Magnetic moments of Li6V7O14 (P-1)

The starting structure is that of Na6Ni7O14 (R-3), with Ni replaced by V, and Na replaced by Li.

Method
VASP relaxed the atoms and the lattice in PBE+U, with PBE PAW potentials (Li_sv, O, V_pv), a 520 eV cutoff, Gaussian smearing of 0.05 eV, U = 3.25 eV on V d and 4×4×4 k-points along the computed cell's own vectors. r2SCAN was run once at that geometry, with no U, from the same starting spins. The spins are collinear and spin–orbit coupling is left out, so no moment has an orbital part. An atom's moment is the part within a sphere round it, so the atoms' moments needn't add up to the cell's. In a test, such moments on V to Ni lay typically 0.2 to 0.4 μB from measured ordered moments. In a test, a search of spin orders like the one below ended with antiparallel spins for three in four known antiferromagnets, and with parallel ones for seven in eight ferromagnets.

Computing times, on virtual CPUs of a shared server
Method | k-points | Work | Runs | Total CPU time
PBE+U (VASP) | 4×4×4 | 1 cell of 27 atoms, relaxed | 10 | 15 h
r2SCAN (VASP) | 4×4×4 | 1 cell of 27 atoms, fixed geometry | 1 | 2.2 h
A total includes any relaxation, mostly from another method's geometry, and further runs for band edges, spin states, other properties or references, whose cells and meshes can differ.

The PBE+U formation energy is against the pure elements, each relaxed by the same method but with no U on V. It includes the fitted corrections of Wang et al. (2021) that the Materials Project uses: −0.687 eV for each O and −1.700 eV for each V. In a test on known compounds, such values lay typically 0.05 eV per atom from measured enthalpies, and over 0.18 in one case of ten. It doesn't show whether the crystal is stable against other compounds.

Results
Property | Method and value
Net spin moment of the 27-atom cell | PBE+U gives 1.00 μB, r2SCAN gives 1.00 μB
Formation energy | PBE+U gives −2.482 eV/atom
Volume | PBE+U gives 9.75 Å³ per atom

In PBE+U the state given has antiparallel spins that don't cancel, and a gap at the computed k-points. Its spins started with sizes of 3 μB on V. The crystal was first relaxed from a start with parallel spins, and two other patterns of signs were then tried at that geometry. The lower lay 27 meV per atom of V below the first state, so it was relaxed in its turn and is the one given. The first had parallel spins, with a net moment of 13.00 μB for this cell. An order that wasn't tried may lie lower. The relaxation kept the symmetry of the atoms and their starting spins. Any distortions of under 0.02 Å were then averaged out. The crystal started in the space group R-3 and ended in P-1. That change may belong to this one state at 0 K, and need not be seen in a sample.

Structure
The crystal is triclinic (P-1). Its 27-atom cell in extended XYZ format, in Å:
27
Lattice="3.8701 2.2751 4.8825 -3.9314 2.2728 4.9329 -0.0327 -4.5924 4.9284" pbc="T T T"
Li -0.601 -1.718 4.934
Li -1.784 -0.395 9.845
Li -1.127 1.32 4.91
Li 1.033 -1.365 9.834
Li 1.69 0.35 4.898
Li 0.507 1.674 9.81
O -3.371 -0.601 8.501
O -1.15 -3.221 6.33
O -0.602 -1.682 8.53
O -1.704 -0.353 6.24
O -0.095 -0.065 11.187
O 1.063 -1.359 6.269
O -1.157 1.315 8.475
O -2.187 2.603 6.265
O 2.093 -2.648 8.479
O 0.001 0.021 3.557
O 0.508 1.638 6.214
O 1.61 0.308 8.504
O 1.056 3.176 8.414
O 3.277 0.557 6.243
V -2.291 -1.962 7.442
V 0.52 -3.006 7.353
V -2.838 0.967 7.332
V -0.047 -0.022 7.372
V 2.744 -1.012 7.412
V -0.614 2.961 7.391
V 2.197 1.918 7.302

Spin moments in μB, in the same order of atoms:
PBE+U: 0.00 0.00 0.00 0.00 0.00 0.00 0.00 −0.03 0.00 0.00 −0.01 0.00 0.00 −0.03 −0.03 −0.01 0.00 0.00 −0.03 0.00 1.82 1.46 −1.82 −1.84 −1.82 1.46 1.82
r2SCAN: 0.00 0.00 0.00 0.00 0.00 0.00 0.00 −0.02 0.00 0.00 −0.01 0.01 0.01 −0.01 −0.01 −0.01 0.00 0.00 −0.02 0.00 1.65 1.45 −1.70 −1.77 −1.70 1.45 1.65